Relaxed structures: Sr2RuSnO6

In Sr2RuSnO6, every Ru atom was replaced by Ti or Zr. Each began in the structure of Sr2RuSnO6, and the atoms and the lattice relaxed within its symmetry.

Sr2RuSnO6 (C2/m), spin-polarized, relaxed in PBE (GPAW):
{"group": "C2/m", "cell": {"a": 9.837, "b": 5.674, "c": 5.758, "beta": 125.32}, "sites": [["O", "4i", 0.2467, 0, 0.8221], ["O", "8j", 0.0416, 0.2467, 0.2967], ["Ru", "2c", 0, 0, 0.5], ["Sn", "2b", 0, 0.5, 0], ["Sr", "4i", 0.2484, 0.5, 0.7412]]}

Sr2RuSnO6 (C2/m), spin-polarized, relaxed in LDA (SIESTA):
{"group": "C2/m", "cell": {"a": 9.658, "b": 5.555, "c": 5.696, "beta": 125.4}, "sites": [["O", "4i", 0.2444, 0, 0.824], ["O", "8j", 0.0447, 0.246, 0.3012], ["Ru", "2c", 0, 0, 0.5], ["Sn", "2b", 0, 0.5, 0], ["Sr", "4i", 0.2474, 0.5, 0.7404]]}

Sr2TiSnO6 (C2/m), relaxed in LDA (SIESTA):
{"group": "C2/m", "cell": {"a": 9.642, "b": 5.564, "c": 5.622, "beta": 125.5}, "sites": [["O", "4i", 0.2425, 0, 0.8044], ["O", "8j", 0.0331, 0.2435, 0.2909], ["Sn", "2b", 0, 0.5, 0], ["Sr", "4i", 0.2494, 0.5, 0.7451], ["Ti", "2c", 0, 0, 0.5]]}

Sr2ZrSnO6 (C2/m), relaxed in PBE (GPAW):
{"group": "C2/m", "cell": {"a": 10.044, "b": 5.818, "c": 5.835, "beta": 125.43}, "sites": [["O", "4i", 0.2493, 0.5, 0.3233], ["O", "8j", 0.0402, 0.2505, 0.7912], ["Sn", "2b", 0, 0.5, 0], ["Sr", "4i", 0.2495, 0, 0.2409], ["Zr", "2c", 0, 0, 0.5]]}

Sr2ZrSnO6 (C2/m), relaxed in LDA (SIESTA):
{"group": "C2/m", "cell": {"a": 9.893, "b": 5.713, "c": 5.766, "beta": 125.54}, "sites": [["O", "4i", 0.2498, 0.5, 0.3293], ["O", "8j", 0.044, 0.2499, 0.7945], ["Sn", "2b", 0, 0.5, 0], ["Sr", "4i", 0.2494, 0, 0.24], ["Zr", "2c", 0, 0, 0.5]]}

Sr2ZrSnO6 (C2/m), held on the lattice of Sr2RuSnO6, relaxed in PBE (GPAW):
{"group": "C2/m", "cell": {"a": 9.836, "b": 5.674, "c": 5.758, "beta": 125.32}, "sites": [["O", "4i", 0.2494, 0.5, 0.1704], ["O", "8j", 0.0429, 0.2511, 0.2917], ["Sn", "2b", 0, 0.5, 0], ["Sr", "4i", 0.2498, 0.5, 0.7423], ["Zr", "2c", 0, 0, 0.5]]}

Sr2ZrSnO6 (C2/m), held on the lattice of Sr2RuSnO6, relaxed in LDA (SIESTA):
{"group": "C2/m", "cell": {"a": 9.657, "b": 5.555, "c": 5.696, "beta": 125.4}, "sites": [["O", "4i", 0.2499, 0, 0.8348], ["O", "8j", 0.0468, 0.2509, 0.296], ["Sn", "2b", 0, 0.5, 0], ["Sr", "4i", 0.2493, 0.5, 0.7418], ["Zr", "2c", 0, 0, 0.5]]}
